Triclinic Hf2S4BrCl3 from first principles

Hf2S4BrCl3 was built from HfS2Br2 (P-1) by replacing 75% of the Br by Cl in an ordered pattern.

How was it computed?
The geometry is from HSE06+D3 (VASP, 450 eV cutoff). Values from r2SCAN+D3(BJ) (our DFT code) and the machine-learned potential PET-MAD-S 1.6+D3(BJ) follow a separate relaxation.

Computing times, on virtual CPUs of a shared Intel Xeon server
Method | k-points | One run
HSE06+D3 (VASP) | 2×2×2 | not given
r2SCAN+D3(BJ) (our DFT code) | 4×4×4 | 3.2 min on 1 CPU
r2SCAN (VASP) | 4×4×4 | not given
HISS (our DFT code) | 2×2×2 | 61 s on 1 CPU
PET-MAD-S 1.6+D3(BJ) | n/a | under 1 s on 1 CPU
One run is the wall time to compute the 10-atom cell from scratch, at fixed geometry with those k-points, plus any analysis of its bands, orbitals and charges, which differs between methods. Semilocal runs correct the energies, forces and stresses of HSE06+D3 (VASP) for a coarse k-mesh, and a single run's time leaves them out.

The formation energy's elemental references include the Br2 molecule and the S8 molecule. HSE06+D3 (VASP): In tests on layered crystals, this functional mostly had a layer's own lattice within 1%, but put the layers 2 to 3% too far apart. The HSE06+D3 k-mesh is coarse, which can put its gap about 0.1 eV off.

Where are the atoms?
The crystal is triclinic (P1). Its primitive cell in POSCAR format:
Hf2S4BrCl3
1.0
6.4353 0.0404 0.165
3.2518 5.9099 -0.0585
2.7502 1.4876 6.5191
S Br Cl Hf
4 1 3 2
Direct
0.0777 0.5674 0.6992
0.913 0.4338 0.3069
0.2344 0.4728 0.1199
0.7588 0.5256 0.8886
0.1951 0.975 0.7503
0.8271 0.02 0.2244
0.3958 0.8775 0.2283
0.6015 0.1277 0.7779
0.1422 0.2152 0.0032
0.8545 0.785 0.0012

What is known of its stability?
At 0 K, HSE06+D3 finds no imaginary vibration at the zone centre.

What does the calculation predict?
Property | HSE06+D3 | r2SCAN+D3(BJ) | PET-MAD-S 1.6+D3(BJ)
Band gap (eV) | 2.62 | 1.95 | n/a
Formation energy (eV/atom) | n/a | −1.622 | −1.638
Volume per atom (Å³) | 24.57 | 24.06 | 23.97
Bulk modulus (GPa) | n/a | n/a | 24
Harmonic-mean hole mass (m_e) | n/a | 2.14 | n/a

In HSE06+D3 the gap is indirect.